Crystal record: TiCoAl2 (Fm-3m)

TiCoAl2 was derived from FeNiAl2 (Fm-3m) by replacing Ni by Co, then replacing Fe by Ti.

How was it computed?
The DFT code relaxed the cell in PBE, with the DFT code's soft PAW datasets, plane waves to 420 eV, Gaussian smearing of 0.1 eV. A copy was also relaxed with the machine-learned potential MACE-MPA-0 and r2SCAN.

Computing times, on virtual CPUs of a shared Intel Xeon (Granite Rapids) server
Method | k-points | One run
PBE | 11×11×11 | 35 s on 1 CPU
r2SCAN | 11×11×11 | 78 s on 1 CPU
MACE-MPA-0 | n/a | under 1 s on 1 CPU
One run is the wall time to compute the 4-atom cell from scratch, at fixed geometry with those k-points, plus any analysis of its bands, orbitals and charges, which differs between methods.

A machine-learned potential finds that this structure, once disturbed, distorts and gains at least 121 meV per atom. The density of states is a broadened average over interpolated bands, and can be 20% or more from the value at the Fermi level itself. The Fermi velocity is from interpolated bands, which at times puts it 10 to 20% too low. The spins were started parallel, and another order may lie lower.

What does the calculation predict?
Property | Method and value
Formation energy (eV/atom) | PBE gives −0.291, MACE-MPA-0 gives −0.310, r2SCAN gives −0.280
Spin moment per atom (μB) | PBE gives 0.36, r2SCAN gives 0.41
Volume per atom (Å³) | PBE gives 13.93, MACE-MPA-0 gives 13.73, r2SCAN gives 13.68
Density of states at E_F (states/eV per atom) | PBE gives 0.96, r2SCAN gives 0.78
Highest phonon at Γ (cm⁻¹) | PBE gives 348, MACE-MPA-0 gives 337, r2SCAN gives 367
Mean Fermi velocity (10⁵ m/s) | PBE gives 2.0, r2SCAN gives 2.7

It has no band gap in PBE, and the states at the Fermi level are mainly Ti d and Co d. The force field EAM disagrees on the volume per atom, giving 15.71 Å³.

What is known of its stability?
At 0 K, PBE finds it unstable against strain.

Where are the atoms?
The crystal is cubic, Fm-3m (No. 225), with a = 6.063 Å. Its sites are Al 8c (1/4, 1/4, 1/4); Ti 4b (0, 0, 1/2); Co 4a (0, 0, 0).